Relaxed structures: Hf2Ru

In Hf2Ru, a fraction x of the Hf atoms was replaced by Nb. Every composition used one cell of 12 atoms with 8 of these sites, and the atoms and the lattice relaxed.

Hf2Ru (P4/mmm), relaxed in N12 (VASP):
{"group": "P4/mmm", "cell": {"a": 3.221, "c": 10.462}, "sites": [["Hf", "1a", 0, 0, 0], ["Hf", "1d", 0.5, 0.5, 0.5], ["Hf", "2g", 0, 0, 0.3044], ["Ru", "2h", 0.5, 0.5, 0.1526]]}

Hf2Ru (P4/mmm), relaxed in r2SCAN (our DFT code):
{"group": "P4/mmm", "cell": {"a": 3.238, "c": 10.629}, "sites": [["Hf", "1b", 0, 0, 0.5], ["Hf", "1c", 0.5, 0.5, 0], ["Hf", "2h", 0.5, 0.5, 0.3029], ["Ru", "2g", 0, 0, 0.1513]]}

Hf2Ru (P4/mmm), relaxed in HISS (our DFT code):
{"group": "P4/mmm", "cell": {"a": 3.238, "c": 10.721}, "sites": [["Hf", "1b", 0, 0, 0.5], ["Hf", "1c", 0.5, 0.5, 0], ["Hf", "2h", 0.5, 0.5, 0.3003], ["Ru", "2g", 0, 0, 0.1497]]}

Hf3NbRu2 (I-4m2), relaxed in r2SCAN (our DFT code):
{"group": "I-4m2", "cell": {"a": 4.542, "c": 20.927}, "sites": [["Hf", "2b", 0, 0, 0.5], ["Hf", "2c", 0, 0.5, 0.25], ["Hf", "4e", 0, 0, 0.1541], ["Hf", "4e", 0, 0, 0.3454], ["Nb", "2a", 0, 0, 0], ["Nb", "2d", 0, 0.5, 0.75], ["Ru", "4f", 0, 0.5, 0.0757], ["Ru", "4f", 0, 0.5, 0.5747]]}

Hf3NbRu2 (I-4m2), relaxed in HISS (our DFT code):
{"group": "I-4m2", "cell": {"a": 4.523, "c": 21.14}, "sites": [["Hf", "2b", 0, 0, 0.5], ["Hf", "2c", 0, 0.5, 0.25], ["Hf", "4e", 0, 0, 0.1525], ["Hf", "4e", 0, 0, 0.3468], ["Nb", "2a", 0, 0, 0], ["Nb", "2d", 0, 0.5, 0.75], ["Ru", "4f", 0, 0.5, 0.0741], ["Ru", "4f", 0, 0.5, 0.5736]]}

Hf3Nb5Ru4 (I4/mmm), relaxed in N12 (VASP):
{"group": "I4/mmm", "cell": {"a": 4.512, "c": 19.965}, "sites": [["Hf", "2b", 0, 0, 0.5], ["Hf", "4d", 0, 0.5, 0.25], ["Nb", "2a", 0, 0, 0], ["Nb", "4e", 0, 0, 0.1575], ["Nb", "4e", 0, 0, 0.3432], ["Ru", "8g", 0, 0.5, 0.0791]]}

Hf3Nb5Ru4 (I4/mmm), relaxed in HSE06 (our DFT code):
{"group": "I4/mmm", "cell": {"a": 4.482, "c": 20.575}, "sites": [["Hf", "2b", 0, 0, 0.5], ["Hf", "4d", 0, 0.5, 0.25], ["Nb", "2a", 0, 0, 0], ["Nb", "4e", 0, 0, 0.1557], ["Nb", "4e", 0, 0, 0.3449], ["Ru", "8g", 0, 0.5, 0.0767]]}

Hf3Nb5Ru4 (I4/mmm), relaxed in HISS (our DFT code):
{"group": "I4/mmm", "cell": {"a": 4.467, "c": 20.64}, "sites": [["Hf", "2b", 0, 0, 0.5], ["Hf", "4d", 0, 0.5, 0.25], ["Nb", "2a", 0, 0, 0], ["Nb", "4e", 0, 0, 0.1557], ["Nb", "4e", 0, 0, 0.3449], ["Ru", "8g", 0, 0.5, 0.0761]]}

HfNb3Ru2 (P4/mmm), relaxed in PBEsol (our DFT code):
{"group": "P4/mmm", "cell": {"a": 3.147, "c": 10.14}, "sites": [["Hf", "1d", 0.5, 0.5, 0.5], ["Nb", "1a", 0, 0, 0], ["Nb", "2g", 0, 0, 0.311], ["Ru", "2h", 0.5, 0.5, 0.1549]]}

HfNb3Ru2 (P4/mmm), relaxed in r2SCAN (our DFT code):
{"group": "P4/mmm", "cell": {"a": 3.155, "c": 10.349}, "sites": [["Hf", "1d", 0.5, 0.5, 0.5], ["Nb", "1a", 0, 0, 0], ["Nb", "2g", 0, 0, 0.3093], ["Ru", "2h", 0.5, 0.5, 0.1519]]}

HfNb3Ru2 (P4/mmm), relaxed in HISS (our DFT code):
{"group": "P4/mmm", "cell": {"a": 3.098, "c": 10.68}, "sites": [["Hf", "1d", 0.5, 0.5, 0.5], ["Nb", "1a", 0, 0, 0], ["Nb", "2g", 0, 0, 0.3075], ["Ru", "2h", 0.5, 0.5, 0.1421]]}

Nb2Ru (P4/mmm), relaxed in PBEsol (our DFT code):
{"group": "P4/mmm", "cell": {"a": 3.185, "c": 9.538}, "sites": [["Nb", "1a", 0, 0, 0], ["Nb", "1d", 0.5, 0.5, 0.5], ["Nb", "2g", 0, 0, 0.3311], ["Ru", "2h", 0.5, 0.5, 0.16]]}

Nb2Ru (P4/mmm), relaxed in N12 (VASP):
{"group": "P4/mmm", "cell": {"a": 3.193, "c": 9.563}, "sites": [["Nb", "1a", 0, 0, 0], ["Nb", "1d", 0.5, 0.5, 0.5], ["Nb", "2g", 0, 0, 0.3298], ["Ru", "2h", 0.5, 0.5, 0.1603]]}

Nb2Ru (P4/mmm), relaxed in HISS (our DFT code):
{"group": "P4/mmm", "cell": {"a": 3.186, "c": 9.613}, "sites": [["Nb", "1a", 0, 0, 0], ["Nb", "1d", 0.5, 0.5, 0.5], ["Nb", "2g", 0, 0, 0.333], ["Ru", "2h", 0.5, 0.5, 0.1574]]}
